Relaxed structures: ZrWSn2Se4S4

Biaxial strain was applied to ZrWSn2Se4S4 in the (100) plane. Positive strain is tensile. Indices refer to the conventional cell of the ordered crystal (C2/m). The atoms and the rest of the lattice relaxed, so that the only stress is the imposed one.

ZrWSn2Se4S4 (C2/m), relaxed in r2SCAN (VASP):
{"group": "C2/m", "cell": {"a": 12.906, "b": 7.764, "c": 7.238, "beta": 122.97}, "sites": [["S", "8j", 0.0066, 0.2777, 0.2724], ["Se", "4i", 0.2341, 0.5, 0.7473], ["Se", "4i", 0.2497, 0.5, 0.2291], ["Sn", "4f", 0.25, 0.25, 0.5], ["W", "2d", 0, 0.5, 0.5], ["Zr", "2b", 0, 0.5, 0]]}

ZrWSn2Se4S4 (C2/m), relaxed in LDA (VASP):
{"group": "C2/m", "cell": {"a": 12.693, "b": 7.62, "c": 6.966, "beta": 122.86}, "sites": [["S", "8j", 0.0048, 0.2711, 0.269], ["Se", "4i", 0.2353, 0.5, 0.761], ["Se", "4i", 0.2481, 0, 0.7816], ["Sn", "4f", 0.25, 0.25, 0.5], ["W", "2d", 0, 0.5, 0.5], ["Zr", "2b", 0, 0.5, 0]]}

ZrWSn2Se4S4 (C2/m), relaxed in revPBE (SIESTA):
{"group": "C2/m", "cell": {"a": 13.162, "b": 8.143, "c": 7.254, "beta": 122.37}, "sites": [["S", "8j", 0.0063, 0.2861, 0.2716], ["Se", "4i", 0.2315, 0.5, 0.7493], ["Se", "4i", 0.2468, 0.5, 0.2237], ["Sn", "4f", 0.25, 0.25, 0.5], ["W", "2d", 0, 0.5, 0.5], ["Zr", "2b", 0, 0.5, 0]]}

ZrWSn2Se4S4 (C2/m), -0.75% biaxial strain in the (100) plane, relaxed in r2SCAN (VASP):
{"group": "C2/m", "cell": {"a": 12.935, "b": 7.705, "c": 7.183, "beta": 122.58}, "sites": [["S", "8j", 0.0077, 0.2751, 0.273], ["Se", "4i", 0.2326, 0.5, 0.7482], ["Se", "4i", 0.2487, 0.5, 0.2258], ["Sn", "4f", 0.25, 0.25, 0.5], ["W", "2d", 0, 0.5, 0.5], ["Zr", "2b", 0, 0.5, 0]]}

ZrWSn2Se4S4 (C2/m), -0.75% biaxial strain in the (100) plane, relaxed in LDA (VASP):
{"group": "C2/m", "cell": {"a": 12.723, "b": 7.563, "c": 6.914, "beta": 122.48}, "sites": [["S", "8j", 0.0061, 0.2683, 0.2698], ["Se", "4i", 0.2338, 0.5, 0.7621], ["Se", "4i", 0.2493, 0, 0.7855], ["Sn", "4f", 0.25, 0.25, 0.5], ["W", "2d", 0, 0.5, 0.5], ["Zr", "2b", 0, 0.5, 0]]}

ZrWSn2Se4S4 (C2/m), -0.75% biaxial strain in the (100) plane, relaxed in revPBE (SIESTA):
{"group": "C2/m", "cell": {"a": 13.195, "b": 8.078, "c": 7.2, "beta": 122.01}, "sites": [["S", "8j", 0.0075, 0.2836, 0.2723], ["Se", "4i", 0.2301, 0.5, 0.7503], ["Se", "4i", 0.2457, 0.5, 0.2201], ["Sn", "4f", 0.25, 0.25, 0.5], ["W", "2d", 0, 0.5, 0.5], ["Zr", "2b", 0, 0.5, 0]]}

ZrWSn2Se4S4 (C2/m), +0.75% biaxial strain in the (100) plane, relaxed in r2SCAN (VASP):
{"group": "C2/m", "cell": {"a": 12.882, "b": 7.821, "c": 7.291, "beta": 123.33}, "sites": [["S", "8j", 0.0056, 0.28, 0.2718], ["Se", "4i", 0.2354, 0.5, 0.7465], ["Se", "4i", 0.2493, 0, 0.7678], ["Sn", "4f", 0.25, 0.25, 0.5], ["W", "2d", 0, 0.5, 0.5], ["Zr", "2b", 0, 0.5, 0]]}

ZrWSn2Se4S4 (C2/m), +0.75% biaxial strain in the (100) plane, relaxed in LDA (VASP):
{"group": "C2/m", "cell": {"a": 12.662, "b": 7.677, "c": 7.018, "beta": 123.23}, "sites": [["S", "8j", 0.0036, 0.2738, 0.2681], ["Se", "4i", 0.2369, 0.5, 0.7598], ["Se", "4i", 0.2469, 0, 0.7777], ["Sn", "4f", 0.25, 0.25, 0.5], ["W", "2d", 0, 0.5, 0.5], ["Zr", "2b", 0, 0.5, 0]]}

ZrWSn2Se4S4 (C2/m), +0.75% biaxial strain in the (100) plane, relaxed in revPBE (SIESTA):
{"group": "C2/m", "cell": {"a": 13.126, "b": 8.2, "c": 7.308, "beta": 122.75}, "sites": [["S", "8j", 0.0051, 0.2883, 0.2709], ["Se", "4i", 0.2331, 0.5, 0.7484], ["Se", "4i", 0.2479, 0.5, 0.2271], ["Sn", "4f", 0.25, 0.25, 0.5], ["W", "2d", 0, 0.5, 0.5], ["Zr", "2b", 0, 0.5, 0]]}

ZrWSn2Se4S4 (C2/m), +1.5% biaxial strain in the (100) plane, relaxed in r2SCAN (VASP):
{"group": "C2/m", "cell": {"a": 12.851, "b": 7.879, "c": 7.346, "beta": 123.72}, "sites": [["S", "8j", 0.0044, 0.2824, 0.2711], ["Se", "4i", 0.237, 0.5, 0.7455], ["Se", "4i", 0.2481, 0, 0.7642], ["Sn", "4f", 0.25, 0.25, 0.5], ["W", "2d", 0, 0.5, 0.5], ["Zr", "2b", 0, 0.5, 0]]}

ZrWSn2Se4S4 (C2/m), +1.5% biaxial strain in the (100) plane, relaxed in LDA (VASP):
{"group": "C2/m", "cell": {"a": 12.629, "b": 7.735, "c": 7.07, "beta": 123.61}, "sites": [["S", "8j", 0.0023, 0.2765, 0.2672], ["Se", "4i", 0.2385, 0.5, 0.7586], ["Se", "4i", 0.2456, 0, 0.7737], ["Sn", "4f", 0.25, 0.25, 0.5], ["W", "2d", 0, 0.5, 0.5], ["Zr", "2b", 0, 0.5, 0]]}

ZrWSn2Se4S4 (C2/m), +1.5% biaxial strain in the (100) plane, relaxed in revPBE (SIESTA):
{"group": "C2/m", "cell": {"a": 13.092, "b": 8.261, "c": 7.363, "beta": 123.11}, "sites": [["S", "8j", 0.0039, 0.2906, 0.2703], ["Se", "4i", 0.2346, 0.5, 0.7472], ["Se", "4i", 0.2489, 0.5, 0.2305], ["Sn", "4f", 0.25, 0.25, 0.5], ["W", "2d", 0, 0.5, 0.5], ["Zr", "2b", 0, 0.5, 0]]}

ZrWSn2Se4S4 (C2/m), +1.5% biaxial strain in the (100) plane, other dimensions held, relaxed in r2SCAN (VASP):
{"group": "C2/m", "cell": {"a": 12.965, "b": 7.879, "c": 7.346, "beta": 123.36}, "sites": [["S", "8j", 0.0062, 0.2824, 0.2728], ["Se", "4i", 0.2342, 0.5, 0.7437], ["Se", "4i", 0.2494, 0.5, 0.2332], ["Sn", "4f", 0.25, 0.25, 0.5], ["W", "2d", 0, 0.5, 0.5], ["Zr", "2b", 0, 0.5, 0]]}

ZrWSn2Se4S4 (C2/m), +1.5% biaxial strain in the (100) plane, other dimensions held, relaxed in LDA (VASP):
{"group": "C2/m", "cell": {"a": 12.75, "b": 7.735, "c": 7.071, "beta": 123.24}, "sites": [["S", "8j", 0.0045, 0.2765, 0.2694], ["Se", "4i", 0.2354, 0.5, 0.7566], ["Se", "4i", 0.2485, 0, 0.777], ["Sn", "4f", 0.25, 0.25, 0.5], ["W", "2d", 0, 0.5, 0.5], ["Zr", "2b", 0, 0.5, 0]]}

ZrWSn2Se4S4 (C2/m), +1.5% biaxial strain in the (100) plane, other dimensions held, relaxed in revPBE (SIESTA):
{"group": "C2/m", "cell": {"a": 13.223, "b": 8.261, "c": 7.363, "beta": 122.76}, "sites": [["S", "8j", 0.0057, 0.2907, 0.272], ["Se", "4i", 0.2316, 0.5, 0.7454], ["Se", "4i", 0.2462, 0.5, 0.2274], ["Sn", "4f", 0.25, 0.25, 0.5], ["W", "2d", 0, 0.5, 0.5], ["Zr", "2b", 0, 0.5, 0]]}
